Relaxed structures: RuRh2Al3

In RuRh2Al3, one Al atom in 12 (8-fold site) was replaced by Zn, In or Pb. All runs used one cell of 24 atoms, in which the atoms and the lattice relaxed.

RuRh2Al3 (P4/mmm), relaxed in r2SCAN+rVV10+SOC:
{"group": "P4/mmm", "cell": {"a": 2.973, "c": 8.905}, "sites": [["Al", "1d", 0.5, 0.5, 0.5], ["Al", "2h", 0.5, 0.5, 0.161], ["Rh", "2g", 0, 0, 0.3345], ["Ru", "1a", 0, 0, 0]]}

RuRh2Al3 (P4/mmm), relaxed in HSE06:
{"group": "P4/mmm", "cell": {"a": 2.971, "c": 8.888}, "sites": [["Al", "1d", 0.5, 0.5, 0.5], ["Al", "2h", 0.5, 0.5, 0.1591], ["Rh", "2g", 0, 0, 0.3345], ["Ru", "1a", 0, 0, 0]]}

RuRh2Al3 (P4/mmm), relaxed in HSEsol:
{"group": "P4/mmm", "cell": {"a": 2.953, "c": 8.838}, "sites": [["Al", "1d", 0.5, 0.5, 0.5], ["Al", "2h", 0.5, 0.5, 0.1594], ["Rh", "2g", 0, 0, 0.3345], ["Ru", "1a", 0, 0, 0]]}

Zn substituting for Al (8-fold site) in RuRh2Al3 (P4/mmm), 1 in 12, relaxed in r2SCAN:
{"group": "I4/mmm", "cell": {"a": 5.952, "c": 17.89}, "sites": [["Al", "2a", 0, 0, 0], ["Al", "4c", 0, 0.5, 0], ["Al", "4e", 0, 0, 0.1686], ["Al", "4e", 0, 0, 0.3313], ["Al", "8g", 0, 0.5, 0.169], ["Rh", "16m", 0.2485, 0.2485, 0.0833], ["Ru", "8f", 0.25, 0.25, 0.25], ["Zn", "2b", 0, 0, 0.5]]}

Zn substituting for Al (8-fold site) in RuRh2Al3 (P4/mmm), 1 in 12, relaxed in PBEsol:
{"group": "I4/mmm", "cell": {"a": 5.938, "c": 17.862}, "sites": [["Al", "2a", 0, 0, 0], ["Al", "4c", 0, 0.5, 0], ["Al", "4e", 0, 0, 0.1683], ["Al", "4e", 0, 0, 0.3317], ["Al", "8g", 0, 0.5, 0.1687], ["Rh", "16m", 0.2487, 0.2487, 0.0832], ["Ru", "8f", 0.25, 0.25, 0.25], ["Zn", "2b", 0, 0, 0.5]]}

Zn substituting for Al (8-fold site) in RuRh2Al3 (P4/mmm), 1 in 12, relaxed in r2SCAN+rVV10+SOC:
{"group": "I4/mmm", "cell": {"a": 5.939, "c": 17.848}, "sites": [["Al", "2a", 0, 0, 0], ["Al", "4c", 0, 0.5, 0], ["Al", "4e", 0, 0, 0.1685], ["Al", "4e", 0, 0, 0.3314], ["Al", "8g", 0, 0.5, 0.1689], ["Rh", "16m", 0.2487, 0.2487, 0.0833], ["Ru", "8f", 0.25, 0.25, 0.25], ["Zn", "2b", 0, 0, 0.5]]}

Zn substituting for Al (8-fold site) in RuRh2Al3 (P4/mmm), 1 in 12, relaxed in HSE06:
{"group": "I4/mmm", "cell": {"a": 5.942, "c": 17.8}, "sites": [["Al", "2a", 0, 0, 0], ["Al", "4c", 0, 0.5, 0], ["Al", "4e", 0, 0, 0.1697], ["Al", "4e", 0, 0, 0.3306], ["Al", "8g", 0, 0.5, 0.1699], ["Rh", "16m", 0.2479, 0.2479, 0.0836], ["Ru", "8f", 0.25, 0.25, 0.25], ["Zn", "2b", 0, 0, 0.5]]}

Zn substituting for Al (8-fold site) in RuRh2Al3 (P4/mmm), 1 in 12, relaxed in HSEsol:
{"group": "I4/mmm", "cell": {"a": 5.904, "c": 17.695}, "sites": [["Al", "2a", 0, 0, 0], ["Al", "4c", 0, 0.5, 0], ["Al", "4e", 0, 0, 0.1694], ["Al", "4e", 0, 0, 0.3308], ["Al", "8g", 0, 0.5, 0.1697], ["Rh", "16m", 0.2482, 0.2482, 0.0835], ["Ru", "8f", 0.25, 0.25, 0.25], ["Zn", "2b", 0, 0, 0.5]]}

In substituting for Al (8-fold site) in RuRh2Al3 (P4/mmm), 1 in 12, relaxed in r2SCAN:
{"group": "I4/mmm", "cell": {"a": 6.006, "c": 17.959}, "sites": [["Al", "2a", 0, 0, 0], ["Al", "4c", 0, 0.5, 0], ["Al", "4e", 0, 0, 0.1712], ["Al", "4e", 0, 0, 0.3292], ["Al", "8g", 0, 0.5, 0.1705], ["In", "2b", 0, 0, 0.5], ["Rh", "16m", 0.2443, 0.2443, 0.0848], ["Ru", "8f", 0.25, 0.25, 0.25]]}

In substituting for Al (8-fold site) in RuRh2Al3 (P4/mmm), 1 in 12, relaxed in PBEsol:
{"group": "I4/mmm", "cell": {"a": 5.991, "c": 17.929}, "sites": [["Al", "2a", 0, 0, 0], ["Al", "4c", 0, 0.5, 0], ["Al", "4e", 0, 0, 0.171], ["Al", "4e", 0, 0, 0.3296], ["Al", "8g", 0, 0.5, 0.1701], ["In", "2b", 0, 0, 0.5], ["Rh", "16m", 0.2443, 0.2443, 0.0848], ["Ru", "8f", 0.25, 0.25, 0.25]]}

In substituting for Al (8-fold site) in RuRh2Al3 (P4/mmm), 1 in 12, relaxed in r2SCAN+rVV10+SOC:
{"group": "I4/mmm", "cell": {"a": 5.992, "c": 17.921}, "sites": [["Al", "2a", 0, 0, 0], ["Al", "4c", 0, 0.5, 0], ["Al", "4e", 0, 0, 0.1711], ["Al", "4e", 0, 0, 0.3293], ["Al", "8g", 0, 0.5, 0.1704], ["In", "2b", 0, 0, 0.5], ["Rh", "16m", 0.2444, 0.2444, 0.0848], ["Ru", "8f", 0.25, 0.25, 0.25]]}

In substituting for Al (8-fold site) in RuRh2Al3 (P4/mmm), 1 in 12, relaxed in HSE06:
{"group": "I4/mmm", "cell": {"a": 5.989, "c": 17.893}, "sites": [["Al", "2a", 0, 0, 0], ["Al", "4c", 0, 0.5, 0], ["Al", "4e", 0, 0, 0.1718], ["Al", "4e", 0, 0, 0.3285], ["Al", "8g", 0, 0.5, 0.1711], ["In", "2b", 0, 0, 0.5], ["Rh", "16m", 0.2441, 0.2441, 0.0849], ["Ru", "8f", 0.25, 0.25, 0.25]]}

In substituting for Al (8-fold site) in RuRh2Al3 (P4/mmm), 1 in 12, relaxed in HSEsol:
{"group": "I4/mmm", "cell": {"a": 5.951, "c": 17.786}, "sites": [["Al", "2a", 0, 0, 0], ["Al", "4c", 0, 0.5, 0], ["Al", "4e", 0, 0, 0.1716], ["Al", "4e", 0, 0, 0.3287], ["Al", "8g", 0, 0.5, 0.171], ["In", "2b", 0, 0, 0.5], ["Rh", "16m", 0.2443, 0.2443, 0.0848], ["Ru", "8f", 0.25, 0.25, 0.25]]}

Pb substituting for Al (8-fold site) in RuRh2Al3 (P4/mmm), 1 in 12, relaxed in r2SCAN:
{"group": "I4/mmm", "cell": {"a": 6.039, "c": 17.967}, "sites": [["Al", "2a", 0, 0, 0], ["Al", "4c", 0, 0.5, 0], ["Al", "4e", 0, 0, 0.1721], ["Al", "4e", 0, 0, 0.3266], ["Al", "8g", 0, 0.5, 0.1716], ["Pb", "2b", 0, 0, 0.5], ["Rh", "16m", 0.2433, 0.2433, 0.085], ["Ru", "8f", 0.25, 0.25, 0.25]]}

Pb substituting for Al (8-fold site) in RuRh2Al3 (P4/mmm), 1 in 12, relaxed in PBEsol:
{"group": "I4/mmm", "cell": {"a": 6.023, "c": 17.94}, "sites": [["Al", "2a", 0, 0, 0], ["Al", "4c", 0, 0.5, 0], ["Al", "4e", 0, 0, 0.1719], ["Al", "4e", 0, 0, 0.3272], ["Al", "8g", 0, 0.5, 0.1713], ["Pb", "2b", 0, 0, 0.5], ["Rh", "16m", 0.2433, 0.2433, 0.085], ["Ru", "8f", 0.25, 0.25, 0.25]]}

Pb substituting for Al (8-fold site) in RuRh2Al3 (P4/mmm), 1 in 12, relaxed in r2SCAN+rVV10+SOC:
{"group": "I4/mmm", "cell": {"a": 6.023, "c": 17.928}, "sites": [["Al", "2a", 0, 0, 0], ["Al", "4c", 0, 0.5, 0], ["Al", "4e", 0, 0, 0.172], ["Al", "4e", 0, 0, 0.3268], ["Al", "8g", 0, 0.5, 0.1714], ["Pb", "2b", 0, 0, 0.5], ["Rh", "16m", 0.2435, 0.2435, 0.0849], ["Ru", "8f", 0.25, 0.25, 0.25]]}

Pb substituting for Al (8-fold site) in RuRh2Al3 (P4/mmm), 1 in 12, relaxed in HSE06:
{"group": "I4/mmm", "cell": {"a": 6.02, "c": 17.899}, "sites": [["Al", "2a", 0, 0, 0], ["Al", "4c", 0, 0.5, 0], ["Al", "4e", 0, 0, 0.1724], ["Al", "4e", 0, 0, 0.3261], ["Al", "8g", 0, 0.5, 0.1721], ["Pb", "2b", 0, 0, 0.5], ["Rh", "16m", 0.2434, 0.2434, 0.0848], ["Ru", "8f", 0.25, 0.25, 0.25]]}

Pb substituting for Al (8-fold site) in RuRh2Al3 (P4/mmm), 1 in 12, relaxed in HSEsol:
{"group": "I4/mmm", "cell": {"a": 5.982, "c": 17.79}, "sites": [["Al", "2a", 0, 0, 0], ["Al", "4c", 0, 0.5, 0], ["Al", "4e", 0, 0, 0.1723], ["Al", "4e", 0, 0, 0.3264], ["Al", "8g", 0, 0.5, 0.1719], ["Pb", "2b", 0, 0, 0.5], ["Rh", "16m", 0.2435, 0.2435, 0.0848], ["Ru", "8f", 0.25, 0.25, 0.25]]}
